Cd3Hg2S2Te3 (R3m)

The starting structure is that of CdTe (F-43m), with 2/5 of the Cd replaced by Hg and 2/5 of the Te replaced by S in one ordered arrangement.

Our DFT code relaxed the cell in r2SCAN, with our DFT code's soft PAW datasets, plane waves to 500 eV, Gaussian smearing of 0.02 eV. That geometry also served for the hybrid HISS (our DFT code). A copy was also relaxed with PBEsol (our DFT code) and the machine-learned potential PET-OMat-S.

Computing times, on virtual CPUs of a shared AMD EPYC server
Method | k-points | One run
r2SCAN (our DFT code) | 7×7×7 | 2.4 min on 2 CPUs
r2SCAN (VASP) | 7×7×7 | not given
PBEsol (our DFT code) | 7×7×7 | 2.5 min on 1 CPU
mBEEF (VASP) | 7×7×7 | not given
r2SCAN+D3(BJ) (our DFT code) | 7×7×7 | 2 min on 2 CPUs
HISS (our DFT code) | 4×4×4 | 66 s on 4 CPUs
PET-OMat-S | n/a | under 1 s on 1 CPU
One run is the wall time to compute the 10-atom cell from scratch, at fixed geometry with those k-points, plus any analysis of its bands, orbitals and charges, which differs between methods.

Spin-orbit coupling is left out of the properties listed below, though the crystal holds Hg and Te. The formation energy's elemental references include the S8 molecule. HISS is a doubly range-separated hybrid on PBE, with exact exchange only at middle range.

Property | r2SCAN | HISS | PBEsol | PET-OMat-S
Band gap (eV) | 0.00 | 0.28 | 0.00 | n/a
Formation energy (eV/atom) | −0.444 | n/a | −0.320 | −0.342
Volume per atom (Å³) | 31.26 | n/a | 30.35 | 32.38
Bulk modulus (GPa) | n/a | n/a | n/a | 38
Highest TO phonon at Γ (cm⁻¹) | n/a | n/a | 278 | 264

It has no band gap in r2SCAN.

At 0 K, PBEsol finds no imaginary vibration at the zone centre.

The crystal is trigonal (R3m). Its primitive cell in extended XYZ format, in Å:
10
Lattice="-4.456 0 0 2.228 -3.859 0 2.228 1.2863 18.177" pbc="T T T"
S 2.228 -1.286 11.574
S 0 0 8.378
Cd 0 -2.573 18.019
Cd 2.228 -1.286 14.109
Cd 0 0 10.923
Te 0 -2.573 15.204
Te 0 -2.573 4.849
Te -2.228 -1.286 0.932
Hg 0 -2.573 7.694
Hg -2.228 -1.286 3.744